Relaxed structures from a DFT study of interstitial Fe in SiC (F-43m)

They can include metastable forms, forms that only their symmetry keeps from distorting, and reference structures, such as a clean host or a free molecule. Many lattices were held, and may come from another functional.

A supercell with the defect (32 C, 1 Fe and 32 Si atoms, charge +2), relaxed in r2SCAN:
65
Lattice="0 8.7081 0 -8.7081 0 0 0 0 8.7081" pbc="T T T"
Si -2.176 2.19 0.013
Si -0.014 4.353 0.013
Si -6.518 6.533 0.013
Si -4.356 8.695 0.013
Si -6.415 2.293 0.115
Si -0.116 8.592 0.116
C -7.62 1.089 1.067
C -3.266 1.089 1.086
C -5.388 3.32 1.143
C -1.093 3.27 1.093
C -7.62 5.443 1.086
C -3.266 5.443 1.093
C -5.438 7.615 1.093
C -1.143 7.565 1.143
Si -2.2 0.001 2.199
Si -4.332 2.176 2.199
Si -0.014 2.19 2.175
Si -6.532 4.376 2.199
Si -2.18 4.357 2.18
Si -4.351 6.528 2.18
Si 0.001 6.509 2.199
Si -6.518 8.695 2.175
C -5.445 1.089 3.265
C -1.086 1.089 3.265
C -7.62 3.263 3.265
C -3.266 3.271 3.265
C -5.438 5.443 3.265
C -1.094 5.443 3.265
C -7.62 7.622 3.265
C -3.266 7.615 3.265
Si -4.332 0.001 4.331
Si -2.2 2.176 4.331
Si 0.001 4.376 4.331
Si -6.532 6.509 4.331
Si -6.518 2.19 4.355
Si -4.351 4.357 4.351
Si -2.18 6.528 4.351
Si -0.014 8.695 4.355
C -3.266 1.089 5.445
C -5.438 3.27 5.438
C -1.143 3.32 5.388
C -7.62 5.443 5.445
C -3.266 5.443 5.437
C -5.388 7.565 5.388
C -1.093 7.615 5.438
C -7.62 1.089 5.463
Si -0.116 2.293 6.415
Si -6.416 8.592 6.415
Si -4.356 2.19 6.517
Si -6.518 4.353 6.517
Si -2.2 4.376 6.532
Si -4.332 6.509 6.532
Si -0.014 6.533 6.517
Si -2.176 8.695 6.517
Fe -7.62 1.089 7.619
C -5.464 1.089 7.619
C -1.068 1.089 7.619
C -7.62 3.245 7.619
C -3.266 3.263 7.619
C -5.445 5.443 7.619
C -1.086 5.443 7.619
C -7.62 7.641 7.619
C -3.266 7.622 7.619
Si -4.332 4.376 8.707
Si -2.2 6.509 8.707

A supercell with the defect (108 C, 1 Fe and 108 Si atoms, charge +2), relaxed in r2SCAN:
217
Lattice="0 13.0622 0 -13.0622 0 0 0 0 13.0622" pbc="T T T"
Si -4.358 0 0
Si -6.528 2.178 0
Si -2.182 2.193 0.016
Si -4.357 4.358 0.003
Si -0.016 4.359 0.016
Si -10.884 6.535 0
Si -6.525 6.538 0.001
Si -2.18 6.535 0.003
Si -8.705 8.705 0.003
Si -4.36 8.702 0.001
Si 0 8.705 0
Si -10.869 10.881 0.016
Si -6.528 10.882 0.003
Si -8.704 13.047 0.016
Si -10.766 2.296 0.119
Si -0.119 12.943 0.119
C -11.973 1.089 1.068
C -7.622 1.09 1.087
C -3.263 1.087 1.088
C -9.737 3.325 1.148
C -5.443 3.266 1.088
C -1.094 3.271 1.094
C -11.972 5.44 1.087
C -3.267 5.444 1.089
C -7.608 5.454 1.093
C -9.797 7.619 1.088
C -5.443 7.62 1.09
C -1.089 7.62 1.088
C -11.975 9.799 1.088
C -7.619 9.796 1.089
C -3.278 9.785 1.094
C -1.148 11.914 1.148
C -9.792 11.968 1.094
C -5.442 11.974 1.088
Si -2.21 0.003 2.209
Si -8.676 2.175 2.209
Si -4.357 2.181 2.18
Si -0.016 2.193 2.181
Si -10.887 4.387 2.209
Si -6.524 4.359 2.181
Si -2.186 4.363 2.186
Si -8.703 6.538 2.181
Si -4.356 6.533 2.179
Si -0.004 6.535 2.18
Si -10.882 8.705 2.18
Si -6.529 8.707 2.179
Si -2.182 8.701 2.181
Si -13.06 10.853 2.209
Si -8.699 10.876 2.186
Si -4.361 10.881 2.181
Si -10.869 13.047 2.181
Si -6.528 13.059 2.18
C -9.798 1.09 3.263
C -5.443 1.089 3.266
C -1.088 1.087 3.263
C -11.972 3.265 3.263
C -7.608 3.271 3.277
C -3.267 3.266 3.267
C -5.441 5.444 3.267
C -1.089 5.444 3.267
C -9.792 5.454 3.277
C -11.974 7.62 3.266
C -7.618 7.621 3.267
C -3.267 7.618 3.267
C -9.796 9.796 3.267
C -5.444 9.795 3.267
C -1.094 9.785 3.277
C -11.975 11.975 3.263
C -7.619 11.973 3.267
C -3.278 11.969 3.277
Si -4.36 -0.001 4.36
Si 0 0 4.357
Si -10.885 2.178 4.357
Si -6.525 2.179 4.36
Si -2.18 2.181 4.357
Si -8.703 4.359 4.361
Si -4.356 4.357 4.355
Si -0.003 4.358 4.357
Si -10.884 6.538 4.36
Si -6.529 6.533 4.355
Si -2.18 6.533 4.355
Si -8.705 8.707 4.355
Si -4.356 8.707 4.355
Si -0.001 8.702 4.36
Si -10.882 10.882 4.357
Si -6.529 10.883 4.355
Si -2.182 10.881 4.361
Si -8.705 13.059 4.357
C -11.974 1.089 5.442
C -7.62 1.089 5.442
C -3.266 1.089 5.443
C -9.797 3.266 5.442
C -5.443 3.267 5.442
C -1.088 3.266 5.443
C -11.974 5.443 5.442
C -7.618 5.444 5.444
C -3.267 5.444 5.441
C -9.795 7.62 5.442
C -5.443 7.62 5.443
C -1.09 7.62 5.443
C -11.974 9.797 5.443
C -7.618 9.795 5.441
C -3.267 9.795 5.444
C -9.797 11.974 5.443
C -5.443 11.972 5.443
C -1.089 11.974 5.442
Si -10.884 0 6.527
Si -6.525 -0.001 6.525
Si -8.704 2.181 6.527
Si -4.36 2.179 6.525
Si 0 2.178 6.527
Si -10.881 4.358 6.527
Si -6.529 4.357 6.529
Si -2.181 4.359 6.524
Si -8.705 6.533 6.529
Si -4.355 6.533 6.529
Si -0.001 6.538 6.525
Si -10.884 8.702 6.525
Si -6.529 8.707 6.529
Si -2.18 8.707 6.529
Si -8.703 10.881 6.524
Si -4.356 10.883 6.529
Si -0.004 10.882 6.528
Si -2.18 13.059 6.528
C -9.798 1.087 7.622
C -5.443 1.089 7.619
C -1.088 1.09 7.622
C -11.975 3.265 7.622
C -7.619 3.266 7.618
C -3.277 3.271 7.608
C -9.796 5.444 7.618
C -5.444 5.444 7.618
C -1.093 5.454 7.608
C -11.974 7.62 7.619
C -7.618 7.618 7.618
C -3.267 7.621 7.618
C -9.792 9.785 7.608
C -5.441 9.795 7.618
C -1.089 9.796 7.619
C -11.972 11.975 7.622
C -7.608 11.969 7.608
C -3.267 11.973 7.619
Si -8.676 0.003 8.675
Si -10.869 2.193 8.703
Si -6.528 2.181 8.704
Si -2.209 2.175 8.676
Si -13.059 4.387 8.675
Si -8.699 4.363 8.699
Si -4.361 4.359 8.703
Si -10.881 6.535 8.704
Si -6.529 6.533 8.705
Si -2.181 6.538 8.703
Si -8.703 8.702 8.703
Si -4.356 8.707 8.705
Si -0.003 8.705 8.704
Si -10.887 10.853 8.676
Si -6.524 10.881 8.703
Si -2.186 10.877 8.699
Si -0.016 13.047 8.704
Si -4.357 13.059 8.704
C -1.148 3.325 9.737
C -9.737 11.915 9.737
C -11.974 1.088 9.817
C -7.622 1.087 9.797
C -3.263 1.09 9.797
C -9.791 3.271 9.791
C -5.442 3.266 9.797
C -11.975 5.44 9.797
C -7.619 5.444 9.796
C -3.277 5.454 9.792
C -9.797 7.62 9.797
C -5.443 7.62 9.795
C -1.088 7.619 9.797
C -11.972 9.799 9.797
C -7.608 9.785 9.792
C -3.267 9.796 9.796
C -5.443 11.974 9.797
C -1.094 11.968 9.791
Si -0.119 2.296 10.766
Si -10.766 12.944 10.766
Si -6.528 0 10.884
Si -8.703 2.193 10.869
Si -4.357 2.178 10.884
Si -10.869 4.359 10.869
Si -6.528 4.358 10.881
Si -2.209 4.387 10.887
Si -8.704 6.535 10.881
Si -4.36 6.538 10.883
Si 0 6.535 10.884
Si -10.885 8.705 10.884
Si -6.525 8.702 10.883
Si -2.18 8.705 10.881
Si -8.676 10.853 10.887
Si -4.357 10.882 10.881
Si -0.016 10.881 10.869
Si -2.182 13.047 10.869
Fe -11.974 1.088 11.974
C -9.817 1.088 11.974
C -5.443 1.089 11.974
C -1.068 1.089 11.973
C -11.974 3.245 11.974
C -7.622 3.265 11.975
C -3.263 3.265 11.972
C -9.798 5.44 11.975
C -5.443 5.443 11.973
C -1.088 5.44 11.972
C -11.974 7.62 11.974
C -7.62 7.62 11.973
C -3.266 7.62 11.973
C -9.798 9.799 11.972
C -5.443 9.797 11.973
C -1.088 9.799 11.975
C -11.973 11.994 11.973
C -7.622 11.975 11.972
C -3.263 11.975 11.975
Si -8.676 4.387 13.059
Si -2.209 10.853 13.059

A supercell with the defect (32 C, 1 Fe and 32 Si atoms, charge +2), relaxed in HSE06 with r2SCAN's correction to the forces for the k-mesh:
65
Lattice="0 8.6873 0 -8.6873 0 0 0 0 8.6873" pbc="T T T"
Si -2.168 2.185 0.01
Si -0.011 4.343 0.01
Si -6.503 6.52 0.01
Si -4.345 8.677 0.01
Si -6.396 2.291 0.115
Si -0.117 8.571 0.117
C -7.603 1.085 1.058
C -3.259 1.086 1.083
C -5.375 3.313 1.143
C -1.09 3.262 1.09
C -7.602 5.429 1.083
C -3.259 5.429 1.091
C -1.143 7.545 1.143
C -5.426 7.597 1.09
Si -2.194 0.003 2.193
Si -4.32 2.172 2.193
Si -0.011 2.185 2.167
Si -2.173 4.348 2.173
Si -6.516 4.368 2.193
Si -8.685 6.494 2.193
Si -4.34 6.515 2.173
Si -6.503 8.677 2.167
C -5.434 1.085 3.258
C -1.083 1.086 3.258
C -7.603 3.254 3.258
C -3.259 3.262 3.258
C -5.426 5.429 3.258
C -1.092 5.429 3.258
C -7.602 7.605 3.258
C -3.259 7.596 3.258
Si -4.32 0.003 4.32
Si -6.502 2.186 4.345
Si -2.194 2.172 4.319
Si -4.34 4.348 4.34
Si -8.685 4.368 4.32
Si -6.516 6.494 4.319
Si -2.173 6.515 4.34
Si -0.011 8.677 4.345
C -3.259 1.085 5.434
C -5.426 3.262 5.426
C -1.143 3.313 5.374
C -7.603 5.429 5.434
C -3.259 5.429 5.425
C -5.375 7.545 5.374
C -1.09 7.598 5.426
C -7.602 1.086 5.457
Si -0.116 2.291 6.396
Si -6.397 8.572 6.396
Si -4.345 2.186 6.502
Si -6.502 4.343 6.502
Si -2.194 4.368 6.516
Si -4.32 6.494 6.516
Si -0.011 6.52 6.502
Si -2.168 8.677 6.502
Fe -7.601 1.087 7.601
C -5.458 1.086 7.602
C -1.059 1.085 7.602
C -7.602 3.23 7.602
C -3.259 3.254 7.602
C -5.434 5.429 7.602
C -1.083 5.429 7.602
C -7.603 7.629 7.602
C -3.259 7.605 7.602
Si -4.32 4.368 8.685
Si -2.194 6.494 8.684

A supercell with the defect (32 C, 1 Fe and 32 Si atoms, charge +2), relaxed in PBEsol with r2SCAN's correction to the forces for the k-mesh:
65
Lattice="0 8.7165 0 -8.7165 0 0 0 0 8.7165" pbc="T T T"
Si -2.174 2.193 0.01
Si -0.011 4.355 0.011
Si -6.524 6.543 0.01
Si -4.362 8.706 0.011
Si -6.419 2.298 0.117
Si -0.116 8.601 0.116
C -7.627 1.09 1.06
C -3.27 1.089 1.085
C -5.39 3.327 1.147
C -1.096 3.273 1.095
C -7.628 5.448 1.085
C -3.269 5.448 1.095
C -5.444 7.621 1.095
C -1.148 7.569 1.148
Si -2.201 0.004 2.2
Si -4.334 2.179 2.2
Si -0.011 2.193 2.173
Si -6.538 4.383 2.2
Si -2.181 4.362 2.18
Si -8.713 6.516 2.2
Si -4.355 6.536 2.18
Si -6.524 8.706 2.173
C -5.453 1.09 3.269
C -1.086 1.089 3.269
C -7.628 3.264 3.269
C -3.27 3.274 3.269
C -5.443 5.447 3.269
C -1.096 5.448 3.269
C -7.628 7.631 3.269
C -3.269 7.621 3.269
Si -4.334 0.004 4.334
Si -2.201 2.179 4.334
Si -8.713 4.383 4.334
Si -6.538 6.516 4.334
Si -6.525 2.192 4.361
Si -4.355 4.362 4.354
Si -2.181 6.536 4.354
Si -0.011 8.706 4.362
C -5.444 3.273 5.444
C -1.148 3.327 5.39
C -3.27 5.447 5.443
C -5.39 7.57 5.39
C -1.096 7.622 5.444
C -7.628 1.089 5.478
C -3.269 1.09 5.452
C -7.628 5.448 5.452
Si -0.117 2.298 6.419
Si -6.419 8.6 6.419
Si -4.362 2.192 6.524
Si -6.525 4.355 6.524
Si -2.201 4.383 6.537
Si -4.334 6.516 6.537
Si -0.011 6.543 6.524
Si -2.174 8.706 6.524
Fe -7.627 1.09 7.627
C -5.479 1.089 7.628
C -1.061 1.09 7.626
C -7.628 3.238 7.628
C -3.269 3.264 7.627
C -5.453 5.448 7.627
C -1.086 5.448 7.627
C -3.27 7.631 7.627
C -7.627 7.656 7.626
Si -4.334 4.383 8.713
Si -2.201 6.516 8.713
